Crystal record: RbHf2Cl6 (P-31m)

RbHf2Cl6 was derived from NaTi2Cl6 (P-31m) by replacing Ti by Hf, then replacing Na by Rb.

r2SCAN: meta-GGA DFT (our DFT code), gave the structure
HSE06: hybrid DFT (our DFT code), relaxed for itself
PBEsol: plane-wave DFT (VASP), relaxed for itself

Computing times, on virtual CPUs of a shared AMD EPYC server
Method | k-points | One run
r2SCAN (our DFT code) | 6×6×5 | 58 s on 1 CPU
r2SCAN (VASP) | 6×6×5 | not given
PBEsol (VASP) | 6×6×5 | not given
v2-sregTM (VASP) | 6×6×5 | not given
r2SCAN (our DFT code, second run) | 6×6×5 | 70 s on 1 CPU
HSE06 (our DFT code) | 6×6×5 | 53 s on 8 CPUs
One run is the wall time to compute the 9-atom cell from scratch, at fixed geometry with those k-points, plus any analysis of its bands, orbitals and charges, which differs between methods.

A machine-learned potential finds that this structure, once disturbed, distorts and gains at least 59 meV per atom. HSE06 tends to make a metal's bands too wide and its moments too large, so a GGA is often nearer to measurement. The density of states is a broadened average over interpolated bands, and can be 20% or more from the value at the Fermi level itself.

The crystal is trigonal (P-31m). Its primitive cell in JSON:
{"lattice_angstrom": [[6.0186, 0.0, 0.0], [-3.0093, 5.2122, 0.0], [0.0, 0.0, 8.3151]], "species": ["Rb", "Cl", "Cl", "Cl", "Cl", "Cl", "Cl", "Hf", "Hf"], "fractional": [[0.0, 0.0, 0.0], [0.3318, 0.0, 0.3129], [0.6682, 0.0, 0.6871], [0.0, 0.3318, 0.3129], [0.0, 0.6682, 0.6871], [0.6682, 0.6682, 0.3129], [0.3318, 0.3318, 0.6871], [0.3333, 0.6667, 0.5], [0.6667, 0.3333, 0.5]]}

Property | Method and value
Formation energy (eV/atom) | r2SCAN gives −1.798, HSE06 gives −1.623, PBEsol gives −1.639
Volume per atom (Å³) | r2SCAN gives 28.98, HSE06 gives 29.18, PBEsol gives 27.91
Density of states at E_F (states/eV per atom) | r2SCAN gives 0.90, HSE06 gives 0.73, PBEsol gives 0.85

It has no band gap in r2SCAN, and the states at the Fermi level are mainly Hf d. It has none in HSE06 either.

At 0 K, LDA in our DFT code finds it unstable, with imaginary vibration at the zone centre (down to 103i cm⁻¹).